Relaxed structures from a DFT study of interstitial F in InN (P63mc)

They can include metastable forms and reference structures, such as a clean host or a free molecule. Learned potentials proposed many of the starting structures, and made any amorphous part.

A periodic cell (FIn36N36, charge -1), relaxed in r2SCAN:
73
Lattice="10.6423 0 0 5.3212 9.2165 0 0 0 11.4437" pbc="T T T"
In 10.648 2.024 0.01
In 7.079 8.206 0.009
In 14.216 8.207 0.005
F 0.006 0.001 0.969
N 3.547 2.044 2.156
N 7.101 2.043 2.157
N 10.645 2.155 2.224
N 5.322 5.124 2.157
N 8.874 5.12 2.159
N 12.415 5.12 2.159
N 7.193 8.135 2.223
N 14.1 8.138 2.218
N 10.644 8.187 2.159
In 1.748 1.006 2.812
In 5.323 1.016 2.837
In 8.901 1.006 2.809
In 3.543 4.098 2.837
In 7.102 4.098 2.835
In 5.324 7.203 2.808
In 10.645 4.14 2.893
In 8.911 7.143 2.894
In 12.381 7.145 2.89
N 1.783 1.027 5.002
N 5.329 1.021 5.011
N 8.878 1.026 5
N 3.55 4.102 5.01
N 7.107 4.101 5.009
N 5.329 7.173 4.998
N 10.65 4.117 5.063
N 8.893 7.16 5.063
N 12.408 7.161 5.06
In 7.106 2.05 5.687
In 10.651 2.05 5.688
In 3.555 2.051 5.69
In 5.329 5.127 5.686
In 8.87 5.119 5.743
In 12.43 5.12 5.741
In 7.102 8.197 5.688
In 10.65 8.203 5.741
In 14.198 8.196 5.687
N 3.556 2.049 7.857
N 7.088 2.05 7.855
N 10.644 2.043 7.859
N 5.322 5.108 7.854
N 8.867 5.115 7.905
N 12.419 5.115 7.905
N 7.095 8.189 7.859
N 10.643 8.192 7.904
N 14.19 8.188 7.858
In 1.78 1.023 8.556
In 5.322 1.028 8.573
In 8.863 1.023 8.554
In 3.554 4.09 8.573
In 7.088 4.089 8.574
In 10.643 4.079 8.582
In 5.321 7.158 8.553
In 8.858 7.171 8.581
In 12.426 7.17 8.581
N 1.82 1.048 10.698
N 5.328 1.024 10.741
N 8.835 1.048 10.695
N 3.553 4.099 10.741
N 7.103 4.098 10.741
N 10.649 4.091 10.745
N 5.327 7.124 10.694
N 8.871 7.172 10.744
N 12.424 7.171 10.744
In 3.558 2.052 11.425
In 7.099 2.052 11.425
In 5.328 5.12 11.425
In 8.881 5.125 11.433
In 12.418 5.124 11.433
In 10.648 8.189 11.434

A periodic cell (FIn36N36, charge +1), relaxed in r2SCAN:
73
Lattice="10.6423 0 0 5.3212 9.2165 0 0 0 11.4437" pbc="T T T"
In 14.199 8.237 0.001
N 11.159 2.313 1.929
F 10.222 1.005 1.976
N 3.641 2.092 2.13
N 12.393 5.045 2.14
N 7.08 2.063 2.156
N 8.84 5.12 2.15
N 5.322 5.154 2.163
N 14.093 8.073 2.172
N 7.092 8.218 2.164
N 10.626 8.183 2.166
In 3.566 4.116 2.85
In 8.845 7.167 2.848
In 1.987 1.001 2.892
In 5.305 1.017 2.851
In 7.067 4.108 2.861
In 10.587 4.171 2.905
In 12.335 7.061 2.858
In 5.308 7.198 2.855
In 8.409 0.742 3.081
N 1.793 1.04 5.027
N 5.342 1.033 5.02
N 3.554 4.114 5.014
N 7.089 4.109 5.024
N 10.625 4.103 5.046
N 5.319 7.19 5.02
N 8.87 7.184 5.011
N 12.409 7.173 5.022
N 8.842 1.011 5.115
In 10.651 2.048 5.707
In 3.576 2.077 5.721
In 5.322 5.146 5.72
In 8.846 5.149 5.721
In 12.424 5.125 5.716
In 7.096 8.195 5.713
In 10.64 8.203 5.721
In 7.07 2.095 5.784
In 14.19 8.148 5.78
N 3.577 2.071 7.875
N 7.098 2.071 7.928
N 10.654 2.061 7.877
N 5.322 5.144 7.886
N 8.847 5.146 7.876
N 12.429 5.142 7.872
N 7.093 8.194 7.871
N 10.642 8.205 7.886
N 14.189 8.195 7.925
In 1.808 1.027 8.516
In 10.636 4.138 8.504
In 5.33 1.03 8.591
In 8.875 1.034 8.566
In 3.553 4.117 8.573
In 7.087 4.124 8.594
In 5.329 7.183 8.6
In 8.866 7.187 8.58
In 12.406 7.179 8.593
N 1.847 1.032 10.676
N 8.926 1.068 10.744
N 3.559 4.125 10.741
N 10.648 4.193 10.665
N 8.871 7.199 10.749
N 5.365 1.04 10.754
N 7.1 4.12 10.761
N 5.328 7.204 10.769
N 12.43 7.203 10.757
In 10.739 2.135 11.187
In 3.589 2.075 11.409
In 7.139 2.069 11.424
In 12.428 5.15 11.412
In 5.328 5.152 11.44
In 8.872 5.151 11.419
In 7.103 8.232 11.431
In 10.649 8.211 11.436

A periodic cell (FIn36N36, charge +1), relaxed in r2SCAN:
73
Lattice="10.6423 0 0 5.3212 9.2165 0 0 0 11.4437" pbc="T T T"
In 10.639 2.068 0.03
In 5.318 5.147 0.021
In 8.868 5.138 0.021
In 12.409 5.133 0.005
In 14.196 8.201 0.011
N 7.144 2.088 1.993
In 5.305 1.023 2.073
N 3.475 2.081 2.06
N 10.63 8.13 2.077
N 10.624 2.051 2.196
N 5.315 5.116 2.189
N 8.847 5.123 2.186
N 12.413 5.125 2.171
N 7.085 8.201 2.163
N 14.176 8.206 2.177
In 1.768 1.03 2.845
In 8.82 1.044 2.847
In 10.632 4.108 2.85
In 5.31 7.175 2.85
In 8.852 7.178 2.845
In 12.405 7.178 2.845
In 3.541 4.084 2.851
In 7.08 4.059 2.855
F 5.718 1.486 4.169
N 1.782 1.04 5.018
N 8.842 1.054 5.029
N 3.549 4.103 5.026
N 7.103 4.093 5.038
N 10.645 4.119 5.015
N 5.322 7.186 5.013
N 8.872 7.2 5.016
N 12.417 7.19 5.016
N 5.329 1.067 5.612
In 10.643 2.071 5.681
In 5.327 5.14 5.698
In 8.876 5.148 5.692
In 12.413 5.138 5.701
In 7.088 8.209 5.708
In 14.197 8.214 5.7
In 3.432 2.129 5.837
In 10.649 8.103 5.787
In 7.253 2.158 5.948
N 10.64 2.075 7.848
N 5.314 5.145 7.862
N 8.877 5.143 7.858
N 12.402 5.137 7.866
N 7.08 8.206 7.87
N 14.193 8.203 7.863
N 3.526 2.074 7.997
N 10.639 8.213 7.953
N 7.125 2.087 8.089
In 1.729 1.023 8.576
In 5.314 1.045 8.642
In 8.929 1.008 8.595
In 10.634 4.111 8.574
In 3.542 4.159 8.577
In 7.094 4.189 8.594
In 5.313 7.181 8.579
In 8.838 7.176 8.565
In 12.44 7.173 8.565
N 1.726 1.02 10.729
N 8.921 1.007 10.736
N 10.636 4.109 10.749
N 3.547 4.16 10.731
N 7.091 4.178 10.737
N 5.317 7.18 10.747
N 8.832 7.162 10.722
N 12.451 7.162 10.723
N 5.314 1.035 10.878
In 3.45 2.118 11.316
In 7.188 2.12 11.271
In 10.641 8.098 11.326
In 7.083 8.203 11.439

A periodic cell (FIn36N36, charge +1), relaxed in r2SCAN:
73
Lattice="10.6423 0 0 5.3212 9.2165 0 0 0 11.4437" pbc="T T T"
In 7.079 2.049 0.011
In 12.403 5.115 0.006
N 8.835 5.051 1.989
N 10.663 8.237 2.017
N 3.519 2.047 2.146
In 8.833 7.174 2.071
N 7.009 8.227 2.07
N 7.064 2.05 2.176
N 10.612 2.057 2.157
N 5.296 5.116 2.151
N 12.373 5.125 2.174
N 14.154 8.184 2.155
In 1.745 1.035 2.824
In 5.286 1.012 2.827
In 8.843 1.018 2.83
In 3.515 4.098 2.833
In 7.089 4.115 2.822
In 10.579 4.118 2.84
In 5.288 7.162 2.823
In 12.355 7.181 2.835
F 9.349 6.716 4.151
N 1.77 1.013 4.994
N 5.296 1.008 5.003
N 8.856 1.012 4.995
N 3.527 4.095 4.996
N 7.093 4.107 5.002
N 10.606 4.085 5.02
N 5.314 7.157 4.992
N 12.386 7.177 5.01
N 8.902 7.126 5.58
In 7.082 2.041 5.656
In 10.629 2.028 5.677
In 3.532 2.055 5.691
In 5.301 5.108 5.684
In 12.392 5.117 5.677
In 7.006 8.228 5.731
In 14.18 8.187 5.677
In 8.847 4.936 5.9
In 10.757 8.272 5.865
N 7.087 2.031 7.824
N 10.624 2.02 7.843
N 5.297 5.106 7.845
N 12.403 5.109 7.841
N 14.184 8.188 7.842
N 3.53 2.051 7.853
N 7.098 8.174 7.901
N 8.854 5.067 8.046
N 10.655 8.201 8.014
In 1.763 1.031 8.539
In 5.294 7.144 8.536
In 8.849 1.013 8.554
In 5.308 1.071 8.567
In 7.023 4.049 8.573
In 10.684 4.044 8.571
In 3.525 4.094 8.56
In 12.451 7.132 8.567
In 8.864 7.152 8.619
N 8.846 1.024 10.729
N 1.754 1.061 10.7
N 5.305 1.082 10.714
N 3.525 4.102 10.729
N 7.029 4.066 10.716
N 10.677 4.064 10.716
N 12.442 7.138 10.716
N 5.275 7.15 10.696
N 8.851 7.175 10.85
In 8.854 5.015 11.263
In 6.99 8.245 11.313
In 10.718 8.25 11.284
In 10.62 2.043 11.435
In 3.526 2.062 11.423
In 5.293 5.117 11.427
In 14.174 8.193 11.431

A periodic cell (FIn70N70, charge -1), relaxed in r2SCAN:
141
Lattice="10.6423 6.1444 -5.7219 3.5474 12.2887 5.7219 12.4161 -3.0722 5.7219" pbc="T T T"
F 10.644 6.144 -4.767
N 8.763 5.06 -3.498
N 12.521 5.059 -3.498
N 10.641 8.314 -3.498
In 10.642 4.133 -2.909
In 12.383 7.15 -2.908
In 8.899 7.151 -2.908
In 7.035 4.062 -2.835
N 1.821 1.05 -0.748
N 7.073 4.082 -0.664
N 10.642 4.097 -0.718
N 14.21 4.079 -0.667
N 17.731 4.092 -0.705
N 8.87 7.166 -0.717
N 12.412 7.165 -0.717
N 15.961 7.163 -0.702
N 14.185 10.239 -0.702
N 10.639 10.264 -0.667
N 12.41 13.308 -0.705
In 7.097 2.036 0.002
In 14.194 2.033 -0.003
In 3.556 2.053 -0.02
In 10.647 2.056 -0.024
In 5.312 5.128 0.002
In 8.864 5.117 -0.035
In 12.418 5.116 -0.037
In 15.971 5.118 0
In 19.507 5.125 -0.027
In 7.104 8.193 -0.023
In 10.64 8.196 -0.037
In 14.18 8.186 -0.027
In 17.734 8.194 -0.021
In 8.859 11.275 -0.003
In 12.419 11.272 0
In 15.963 11.26 -0.021
In 14.192 14.331 -0.027
N 8.867 5.12 2.147
N 12.416 5.119 2.142
N 19.519 5.117 2.148
N 10.641 8.194 2.142
N 14.189 8.192 2.148
N 19.512 11.266 2.146
N 14.191 14.346 2.148
N 5.35 -1.032 2.159
N 3.539 2.044 2.156
N 7.088 2.042 2.17
N 10.64 2.048 2.15
N 14.175 2.041 2.164
N 17.707 2.044 2.162
N 1.781 5.15 2.16
N 5.312 5.118 2.171
N 15.97 5.118 2.168
N 7.093 8.191 2.15
N 17.739 8.192 2.151
N 21.274 8.221 2.155
N 8.855 11.255 2.164
N 12.417 11.272 2.168
N 15.964 11.267 2.151
N 10.623 14.313 2.162
N 17.756 14.314 2.155
In 5.308 1.015 2.847
In 8.869 1.022 2.844
In 3.533 4.09 2.847
In 7.093 4.096 2.84
In 10.643 4.097 2.837
In 14.187 4.093 2.838
In 17.751 4.091 2.845
In 5.319 7.17 2.845
In 8.869 7.169 2.837
In 12.412 7.166 2.83
In 15.964 7.17 2.838
In 19.52 7.164 2.836
In 10.638 10.24 2.838
In 14.191 10.241 2.838
In 17.74 10.242 2.837
In 21.286 10.257 2.845
In 12.418 13.328 2.845
In 15.963 13.323 2.837
In 19.525 13.306 2.845
In 12.405 1.013 2.854
In 15.945 1.02 2.856
In 23.057 7.237 2.885
In 7.079 10.237 2.854
In 8.855 13.299 2.856
In 17.796 16.349 2.885
N 10.601 -2.023 4.968
N 8.864 1.035 5.014
N 12.412 1.019 5.02
N 15.963 1.036 5.025
N 7.096 4.096 5.013
N 10.644 4.096 5.009
N 14.186 4.095 5.008
N 17.745 4.097 5.015
N 5.329 7.157 5.014
N 8.87 7.168 5.009
N 12.414 7.166 5.001
N 15.963 7.168 5.005
N 19.514 7.17 5.008
N 3.55 10.191 4.969
N 7.09 10.237 5.02
N 10.64 10.236 5.008
N 14.191 10.239 5.005
N 17.742 10.242 5.005
N 21.289 10.245 5.014
N 8.88 13.304 5.025
N 12.421 13.317 5.015
N 15.967 13.313 5.008
N 19.518 13.312 5.014
N 23.063 13.314 5.02
In 12.417 -1.051 5.73
In 10.644 2.046 5.707
In 14.179 2.047 5.711
In 8.87 5.121 5.698
In 12.416 5.122 5.702
In 15.964 5.117 5.69
In 7.094 8.194 5.707
In 10.644 8.191 5.702
In 14.188 8.191 5.693
In 17.738 8.192 5.694
In 5.299 11.279 5.731
In 8.862 11.255 5.712
In 12.414 11.266 5.689
In 15.964 11.265 5.694
In 19.516 11.267 5.702
In 23.061 11.272 5.715
In 21.292 14.335 5.715
In 24.856 14.351 5.73
N 12.419 5.131 7.873
N 15.971 5.118 7.853
N 10.652 8.191 7.873
N 14.192 8.194 7.856
N 17.739 8.195 7.857
N 12.418 11.272 7.853
N 15.966 11.265 7.857
N 19.518 11.269 7.865
In 14.199 4.117 8.569
In 12.429 7.176 8.575
In 15.966 7.166 8.551
In 10.664 10.239 8.569
In 14.189 10.245 8.55
In 17.742 10.244 8.556

A periodic cell (FIn70N70, charge +1), relaxed in r2SCAN:
141
Lattice="10.6423 6.1444 -5.7219 3.5474 12.2887 5.7219 12.4161 -3.0722 5.7219" pbc="T T T"
N 8.883 5.129 -3.585
N 12.417 5.123 -3.577
N 10.642 8.195 -3.565
In 7.099 4.128 -2.92
In 10.643 4.099 -2.879
In 8.871 7.168 -2.879
In 12.417 7.167 -2.892
F 16.351 7.605 -1.562
N 7.105 4.152 -0.759
N 1.724 1.007 -0.744
N 10.647 4.1 -0.707
N 14.186 4.1 -0.722
N 17.737 4.111 -0.719
N 8.869 7.169 -0.71
N 12.416 7.168 -0.718
N 10.646 10.242 -0.696
N 14.198 10.226 -0.712
N 12.416 13.318 -0.695
In 7.194 2.107 -0.169
In 3.447 2.105 -0.143
N 15.97 7.192 -0.109
In 14.184 2.045 -0.022
In 10.658 2.054 -0.009
In 5.329 5.121 -0.01
In 8.879 5.132 -0.007
In 12.415 5.123 -0.009
In 19.503 5.135 -0.001
In 7.099 8.18 0.003
In 10.63 8.191 -0.022
In 15.97 11.247 -0.001
In 8.885 11.274 0.024
In 12.423 11.272 -0.031
In 14.197 14.34 -0.029
In 15.96 5.006 0.052
In 14.065 8.255 0.1
In 17.908 8.289 0.206
N 3.487 2.073 2.044
N 7.157 2.083 1.993
In 5.315 1.015 2.072
N 14.177 2.062 2.146
N 17.736 2.074 2.133
N 10.64 8.177 2.148
N 12.431 11.257 2.135
N 14.204 14.348 2.137
N 10.634 2.047 2.164
N 1.783 5.117 2.17
N 5.33 5.097 2.161
N 8.86 5.113 2.165
N 12.41 5.121 2.159
N 15.955 5.118 2.204
N 19.509 5.131 2.169
N 7.091 8.172 2.165
N 14.163 8.2 2.246
N 21.291 8.194 2.165
N 8.875 11.268 2.202
N 15.969 11.26 2.171
N 19.517 11.271 2.168
N 10.638 14.338 2.184
N 17.739 14.335 2.156
N 17.781 8.219 2.332
In 8.843 1.041 2.845
In 15.962 1.059 2.819
In 3.557 4.078 2.838
In 5.318 7.15 2.849
In 7.076 10.224 2.816
In 10.668 10.225 2.821
In 12.442 13.307 2.801
In 15.962 13.317 2.843
In 17.73 16.386 2.828
In 12.411 1.031 2.853
In 7.094 4.063 2.853
In 10.636 4.094 2.852
In 14.17 4.097 2.874
In 17.745 4.103 2.873
In 8.866 7.16 2.853
In 12.392 7.153 2.889
In 15.964 7.177 2.882
In 19.559 7.155 2.924
In 23.066 7.168 2.853
In 21.284 10.24 2.866
In 14.193 10.26 2.888
In 17.748 10.291 2.923
In 8.87 13.314 2.888
In 19.513 13.32 2.855
N 10.62 -2.038 5.017
N 8.859 1.04 5.026
N 12.425 1.026 5.023
N 15.961 1.076 4.983
N 7.112 4.083 5.034
N 10.642 4.096 5.024
N 14.185 4.104 5.036
N 17.738 4.098 5.035
N 5.317 7.14 5.018
N 8.873 7.176 5.022
N 12.416 7.157 5.048
N 15.962 7.168 5.044
N 3.547 10.24 5.007
N 7.057 10.205 4.982
N 10.685 10.212 4.987
N 14.194 10.246 5.047
N 21.286 10.241 5.038
N 12.47 13.297 4.962
N 15.967 13.316 5.011
N 19.514 13.317 5.027
N 23.063 13.31 5.026
N 19.535 7.163 5.079
N 17.746 10.265 5.079
N 8.866 13.309 5.125
In 8.867 11.149 5.584
In 12.393 -1.022 5.707
In 10.661 2.05 5.714
In 14.185 2.064 5.722
In 8.882 5.138 5.718
In 12.412 5.115 5.733
In 15.963 5.12 5.723
In 7.082 8.169 5.707
In 10.65 8.181 5.725
In 14.188 8.195 5.721
In 17.741 8.196 5.701
In 5.314 11.262 5.695
In 12.42 11.276 5.711
In 15.958 11.28 5.728
In 19.528 11.276 5.745
In 23.058 11.266 5.722
In 21.294 14.341 5.69
In 24.838 14.343 5.692
N 8.864 11.198 7.781
N 12.413 5.116 7.899
N 15.964 5.112 7.891
N 10.645 8.197 7.893
N 14.183 8.199 7.891
N 17.73 8.189 7.868
N 12.405 11.284 7.88
N 15.947 11.277 7.889
N 19.518 11.272 7.923
In 17.715 10.234 8.536
In 14.189 4.095 8.578
In 12.417 7.165 8.577
In 15.959 7.167 8.56
In 14.176 10.25 8.569
In 10.642 10.25 8.556

A periodic cell (FIn36N36, charge +1), relaxed in r2SCAN:
73
Lattice="10.6423 0 0 5.3212 9.2165 0 0 0 11.4437" pbc="T T T"
N 5.302 5.144 2.088
N 8.939 5.127 2.07
N 7.117 8.185 2.142
N 3.575 2.037 2.169
N 10.663 2.026 2.162
N 7.101 2.066 2.156
N 12.438 5.099 2.153
N 10.661 8.177 2.157
N 14.183 8.194 2.156
In 7.124 4.16 2.614
In 1.798 1.011 2.847
In 5.345 1.005 2.846
In 8.872 1.028 2.821
In 3.575 4.088 2.837
In 10.662 4.077 2.821
In 8.883 7.148 2.812
In 12.427 7.144 2.84
In 5.33 7.18 2.803
N 7.097 4.617 4.776
N 5.28 0.855 5.019
N 1.816 1.023 5.014
N 8.906 1.002 4.994
F 6.302 3.261 5.019
N 3.578 4.096 5.013
N 10.67 4.051 4.996
N 8.827 7.079 4.984
N 12.424 7.133 5.015
N 5.322 7.27 4.964
In 3.596 2.039 5.702
In 10.679 2.013 5.709
In 12.433 5.08 5.695
In 5.202 5.302 5.732
In 10.596 8.045 5.706
In 7.12 8.198 5.696
In 14.2 8.158 5.697
In 8.975 5.083 5.764
In 7.099 1.482 5.911
N 3.574 2.025 7.866
N 10.659 2.013 7.871
N 5.335 5.115 7.864
N 8.885 5.069 7.901
N 12.43 5.093 7.86
N 10.649 8.149 7.87
N 7.112 8.174 7.861
N 14.192 8.177 7.867
N 7.108 1.974 7.954
In 1.8 1.004 8.564
In 5.289 0.964 8.619
In 8.925 0.986 8.632
In 3.556 4.068 8.556
In 7.091 4.057 8.552
In 10.681 4.053 8.575
In 8.868 7.139 8.566
In 12.426 7.135 8.567
In 5.337 7.173 8.571
N 1.805 1.013 10.731
N 3.562 4.074 10.716
N 7.108 4.082 10.723
N 10.685 4.066 10.728
N 12.436 7.149 10.731
N 5.338 7.18 10.726
N 8.889 7.163 10.72
N 5.335 0.998 10.767
N 8.897 1.012 10.777
In 3.568 2.039 11.442
In 7.109 2.03 11.416
In 10.682 2.03 11.44
In 5.319 5.125 11.37
In 8.912 5.109 11.353
In 12.445 5.104 11.428
In 7.122 8.186 11.42
In 10.664 8.163 11.437
In 14.199 8.175 11.437

A periodic cell (FIn36N36, charge +1), relaxed in HSE06:
73
Lattice="10.6423 0 0 5.3212 9.2165 0 0 0 11.4437" pbc="T T T"
In 10.64 2.069 0.024
In 5.319 5.146 0.018
In 8.87 5.138 0.018
In 12.41 5.136 0.004
In 14.196 8.203 0.01
N 7.144 2.089 2.003
In 5.308 1.025 2.078
N 3.481 2.082 2.061
N 10.632 8.136 2.075
N 10.628 2.053 2.189
N 5.316 5.118 2.186
N 8.852 5.125 2.183
N 12.412 5.127 2.169
N 7.086 8.201 2.165
N 14.178 8.207 2.177
In 1.769 1.031 2.843
In 8.827 1.045 2.846
In 3.541 4.089 2.848
In 10.634 4.108 2.849
In 8.856 7.179 2.842
In 12.407 7.178 2.842
In 7.082 4.067 2.854
In 5.312 7.176 2.852
F 5.699 1.47 4.175
N 1.782 1.042 5.018
N 8.844 1.052 5.03
N 3.548 4.103 5.024
N 7.101 4.092 5.039
N 10.645 4.117 5.015
N 5.322 7.185 5.017
N 8.872 7.198 5.015
N 12.415 7.192 5.016
N 5.317 1.061 5.616
In 10.643 2.069 5.685
In 5.325 5.139 5.702
In 8.874 5.145 5.691
In 12.414 5.139 5.698
In 7.09 8.21 5.709
In 14.196 8.212 5.703
In 3.425 2.135 5.84
In 10.646 8.095 5.791
In 7.251 2.155 5.935
N 10.64 2.073 7.852
N 5.315 5.143 7.867
N 8.875 5.142 7.857
N 12.403 5.137 7.864
N 7.082 8.205 7.872
N 14.191 8.204 7.867
N 3.526 2.073 7.993
N 10.637 8.211 7.952
N 7.124 2.086 8.069
In 1.732 1.023 8.578
In 5.315 1.046 8.637
In 8.923 1.011 8.595
In 10.635 4.112 8.573
In 3.54 4.155 8.578
In 7.095 4.182 8.594
In 5.313 7.181 8.579
In 8.839 7.174 8.567
In 12.437 7.172 8.566
N 1.73 1.021 10.731
N 8.917 1.012 10.736
N 10.638 4.111 10.748
N 3.546 4.159 10.731
N 7.094 4.173 10.737
N 5.317 7.181 10.749
N 8.834 7.164 10.724
N 12.449 7.165 10.723
N 5.314 1.037 10.87
In 3.453 2.118 11.32
In 7.184 2.119 11.285
In 10.641 8.104 11.327
In 7.084 8.204 11.442

A periodic cell (FIn36N36, charge -1), relaxed in HSE06:
73
Lattice="10.6423 0 0 5.3212 9.2165 0 0 0 11.4437" pbc="T T T"
In 10.649 2.02 0.009
In 7.076 8.208 0.008
In 14.221 8.209 0.003
F 0.006 0.001 0.949
N 3.546 2.043 2.154
N 7.101 2.043 2.154
N 10.644 2.147 2.224
N 5.323 5.123 2.155
N 8.874 5.119 2.164
N 12.416 5.12 2.163
N 7.185 8.138 2.223
N 14.106 8.141 2.218
N 10.644 8.187 2.163
In 1.75 1.007 2.816
In 5.323 1.018 2.837
In 8.898 1.007 2.815
In 3.546 4.096 2.837
In 7.1 4.096 2.836
In 5.323 7.199 2.814
In 10.645 4.133 2.889
In 8.904 7.147 2.889
In 12.386 7.148 2.887
N 1.782 1.027 5.006
N 5.329 1.021 5.011
N 8.877 1.026 5.005
N 3.55 4.102 5.01
N 7.108 4.102 5.01
N 5.329 7.172 5.004
N 10.65 4.117 5.06
N 8.892 7.161 5.06
N 12.408 7.162 5.058
In 3.555 2.051 5.69
In 7.104 2.051 5.688
In 10.651 2.051 5.689
In 5.329 5.125 5.688
In 8.872 5.12 5.741
In 12.428 5.121 5.74
In 7.103 8.196 5.689
In 10.65 8.201 5.739
In 14.197 8.195 5.689
N 3.558 2.05 7.857
N 10.644 2.046 7.861
N 7.087 2.05 7.855
N 5.322 5.106 7.854
N 8.868 5.116 7.904
N 12.419 5.115 7.904
N 7.097 8.188 7.86
N 10.643 8.191 7.903
N 14.189 8.188 7.86
In 1.781 1.024 8.553
In 5.322 1.027 8.573
In 8.862 1.024 8.551
In 3.554 4.09 8.573
In 7.089 4.09 8.574
In 10.643 4.082 8.585
In 5.321 7.157 8.551
In 8.86 7.171 8.585
In 12.425 7.17 8.585
N 1.823 1.049 10.693
N 5.328 1.024 10.74
N 8.832 1.05 10.69
N 3.553 4.099 10.74
N 7.104 4.099 10.741
N 10.649 4.091 10.749
N 5.327 7.12 10.69
N 8.871 7.173 10.749
N 12.425 7.171 10.748
In 3.557 2.052 11.422
In 7.099 2.052 11.423
In 5.328 5.12 11.423
In 8.88 5.125 11.437
In 12.419 5.124 11.437
In 10.648 8.191 11.437

A periodic cell (FIn36N36, net moment 1 μB), relaxed in HSE06:
73
Lattice="10.6423 0 0 5.3212 9.2165 0 0 0 11.4437" pbc="T T T"
In 10.649 2.023 0.011
In 7.079 8.207 0.01
In 14.22 8.207 0.002
F 0.006 0.001 0.966
N 3.548 2.046 2.153
N 7.1 2.045 2.153
N 10.645 2.151 2.223
N 5.324 5.123 2.153
N 8.876 5.121 2.158
N 12.416 5.121 2.158
N 7.189 8.14 2.221
N 14.106 8.143 2.213
N 10.645 8.188 2.159
In 1.748 1.007 2.821
In 5.323 1.015 2.842
In 8.896 1.008 2.818
In 3.543 4.098 2.841
In 7.103 4.098 2.839
In 5.323 7.197 2.817
In 10.643 4.135 2.893
In 8.905 7.143 2.893
In 12.384 7.146 2.889
N 1.781 1.026 5.006
N 5.328 1.021 5.011
N 8.877 1.026 5.004
N 3.55 4.101 5.011
N 7.108 4.102 5.009
N 5.329 7.173 5.003
N 10.65 4.117 5.058
N 8.892 7.161 5.058
N 12.408 7.162 5.055
In 3.555 2.051 5.692
In 7.104 2.052 5.689
In 10.651 2.052 5.691
In 5.33 5.125 5.688
In 8.872 5.121 5.742
In 12.429 5.121 5.741
In 7.104 8.196 5.692
In 10.651 8.201 5.741
In 14.198 8.196 5.691
N 3.556 2.049 7.86
N 7.087 2.049 7.857
N 10.643 2.045 7.863
N 5.322 5.107 7.856
N 8.867 5.115 7.904
N 12.419 5.115 7.903
N 7.096 8.188 7.863
N 10.643 8.191 7.903
N 14.189 8.188 7.861
In 8.862 1.023 8.55
In 5.321 7.157 8.55
In 1.778 1.023 8.552
In 5.322 1.026 8.569
In 3.553 4.09 8.569
In 7.09 4.09 8.57
In 10.642 4.082 8.58
In 8.86 7.169 8.579
In 12.424 7.168 8.579
N 1.821 1.048 10.698
N 5.328 1.023 10.739
N 8.832 1.048 10.693
N 3.553 4.098 10.74
N 7.103 4.098 10.739
N 10.649 4.09 10.746
N 5.327 7.12 10.693
N 8.871 7.173 10.745
N 12.425 7.17 10.744
In 3.561 2.054 11.425
In 7.098 2.055 11.424
In 5.33 5.117 11.424
In 8.881 5.125 11.433
In 12.419 5.124 11.432
In 10.649 8.189 11.432

A periodic cell (FIn36N36, charge +1), relaxed in DD-RSH-CAM:
73
Lattice="10.6423 0 0 5.3212 9.2165 0 0 0 11.4437" pbc="T T T"
In 10.643 2.071 0.014
In 5.321 5.149 0.01
In 8.873 5.139 0.012
In 12.411 5.138 0.004
In 14.199 8.205 0.004
N 7.149 2.092 2.013
In 5.316 1.032 2.109
N 3.488 2.084 2.066
N 10.635 8.144 2.077
N 10.634 2.055 2.181
N 5.316 5.121 2.179
N 8.856 5.129 2.179
N 12.414 5.13 2.171
N 7.089 8.204 2.167
N 14.18 8.207 2.173
In 1.773 1.034 2.842
In 8.839 1.044 2.841
In 3.543 4.094 2.847
In 7.085 4.079 2.849
In 10.636 4.108 2.848
In 8.86 7.182 2.841
In 12.409 7.182 2.841
In 5.315 7.177 2.85
F 5.662 1.429 4.19
N 1.777 1.043 5.019
N 8.843 1.05 5.025
N 3.547 4.103 5.026
N 7.096 4.091 5.033
N 10.643 4.115 5.016
N 5.321 7.185 5.017
N 8.871 7.191 5.015
N 12.411 7.192 5.017
N 5.304 1.05 5.624
In 10.638 2.067 5.69
In 5.324 5.139 5.706
In 8.869 5.139 5.692
In 12.413 5.139 5.697
In 7.091 8.209 5.708
In 14.193 8.211 5.704
In 3.42 2.134 5.842
In 10.641 8.087 5.799
In 7.237 2.147 5.911
N 10.64 2.071 7.857
N 5.314 5.142 7.871
N 8.874 5.141 7.859
N 12.404 5.137 7.864
N 7.082 8.204 7.871
N 14.19 8.203 7.868
N 3.524 2.074 7.992
N 7.122 2.083 8.044
N 10.636 8.207 7.956
In 1.734 1.021 8.581
In 5.318 1.047 8.634
In 8.915 1.014 8.59
In 10.636 4.112 8.57
In 3.539 4.153 8.582
In 7.095 4.172 8.589
In 5.314 7.182 8.575
In 8.838 7.173 8.57
In 12.437 7.172 8.57
N 1.736 1.024 10.733
N 8.916 1.017 10.733
N 10.642 4.114 10.746
N 3.546 4.158 10.735
N 7.098 4.17 10.734
N 5.321 7.185 10.746
N 8.838 7.167 10.727
N 12.448 7.168 10.727
N 5.32 1.043 10.864
In 3.461 2.117 11.328
In 7.185 2.12 11.3
In 10.642 8.115 11.332
In 7.086 8.206 11.441
